Tetragonal Au8Pd4InBi3 from first principles

This crystal was built from Au2AgIn (Pmm2; itself made from Ag by substitution) by replacing Ag by Pd, then replacing 75% of the In by Bi in an ordered pattern.

Method
The geometry is from PBEsol (VASP, 450 eV cutoff) under symmetry constraints. Values from the machine-learned potential PET-MAD-S 1.6 follow a separate relaxation.

Computing times, on virtual CPUs of a shared server
Method | k-points | One run
PBEsol (VASP) | 5×5×5 | 2.2 min on 4 CPUs
PET-MAD-S 1.6 | n/a | under 1 s on 1 CPU
One run is the wall time to compute the 16-atom cell from scratch, at fixed geometry with those k-points, plus any analysis of its bands, orbitals and charges, which differs between methods.

The density of states is a broadened average over interpolated bands, and can be 20% or more from the value at the Fermi level itself.

Properties
Property | Method and value
Formation energy (eV/atom) | PBEsol gives −0.096, PET-MAD-S 1.6 gives −0.090
Volume per atom (Å³) | PBEsol gives 18.42, PET-MAD-S 1.6 gives 19.02
Bulk modulus (GPa) | PET-MAD-S 1.6 gives 116
Density of states within 0.4 eV of E_F (states/eV per atom) | PBEsol gives 0.41

It has no band gap in PBEsol.

Stability
At 0 K, PET-MAD-S 1.6 finds a vibration that is very soft or unstable. Its PBEsol energy of mixing from Au2PdIn and Au2PdBi in the P4/mmm structure is +10 meV/atom.

Structure
{"space_group": "I4/mmm (No. 139)", "abc_angstrom": [8.138, 8.138, 8.898], "angles": [90, 90, 90], "sites": [["Pd", "8h", 0.2586, 0.2586, 0], ["Bi", "2a", 0, 0, 0], ["In", "2b", 0, 0, 0.5], ["Bi", "4c", 0, 0.5, 0], ["Au", "16n", 0, 0.2472, 0.2534]]}